Relaxed structures: CuCo4AlSe8

The amount of As in CuCo4AlSe8 was varied, by putting it in place of one Se atom (next to 3 Co and 1 Cu) in cells of 28 and 14 atoms. In each cell the atoms and the lattice relaxed.

As substituting for Se (next to 3 Co and 1 Cu) in CuCo4AlSe8 (F-43m), 6.25% As, spin-polarized, relaxed in PBE (GPAW):
28
Lattice="0.012 -5.0738 -5.0738 0 -5.0622 5.0622 -10.1374 0.012 0.012" pbc="T T T"
Cu -10.11 -5.055 -5.055
Se -3.898 -3.94 -3.94
Co -3.76 -6.356 -3.775
Co -6.38 -3.785 -3.785
Se -1.399 -6.481 -3.661
As -8.723 -3.656 -3.656
Al -7.594 -7.581 -2.518
Al -2.52 -2.531 -2.531
Se -1.399 -8.723 -1.419
Se -3.646 -6.478 -1.416
Se -6.494 -3.658 -1.431
Se -8.734 -1.418 -1.418
Co -3.76 -8.837 -1.294
Co -1.28 -6.362 -1.3
Co -8.843 -3.771 -1.3
Co -6.372 -1.292 -1.292
Se -9 -6.177 -1.115
Se -1.107 -3.938 -1.128
Se -3.944 -1.126 -1.126
Cu -5.073 -5.067 -0.004
Se -1.107 -6.19 1.124
Se -6.199 -1.114 1.129
Se -9.003 -3.893 1.17
Co -8.843 -6.363 1.291
Co -1.272 -3.764 1.298
Se -6.494 -6.493 1.405
Se -3.65 -3.649 1.413
Se -6.199 -3.933 3.948

As substituting for Se (next to 3 Co and 1 Cu) in CuCo4AlSe8 (F-43m), 12.5% As, spin-polarized, relaxed in PBE (GPAW):
14
Lattice="0.0065 5.0661 5.0661 5.0661 0.0065 5.0661 5.0661 5.0661 0.0065" pbc="T T T"
Cu 0.009 0.009 0.009
As 1.405 1.405 1.405
Se 3.64 3.64 1.403
Se 3.64 1.403 3.64
Se 1.403 3.64 3.64
Co 3.77 3.77 3.77
Co 6.355 6.355 3.778
Se 6.188 3.952 3.952
Se 3.952 6.188 3.952
Se 3.952 3.952 6.188
Se 6.234 6.234 6.234
Co 6.355 3.778 6.355
Co 3.778 6.355 6.355
Al 7.615 7.615 7.615
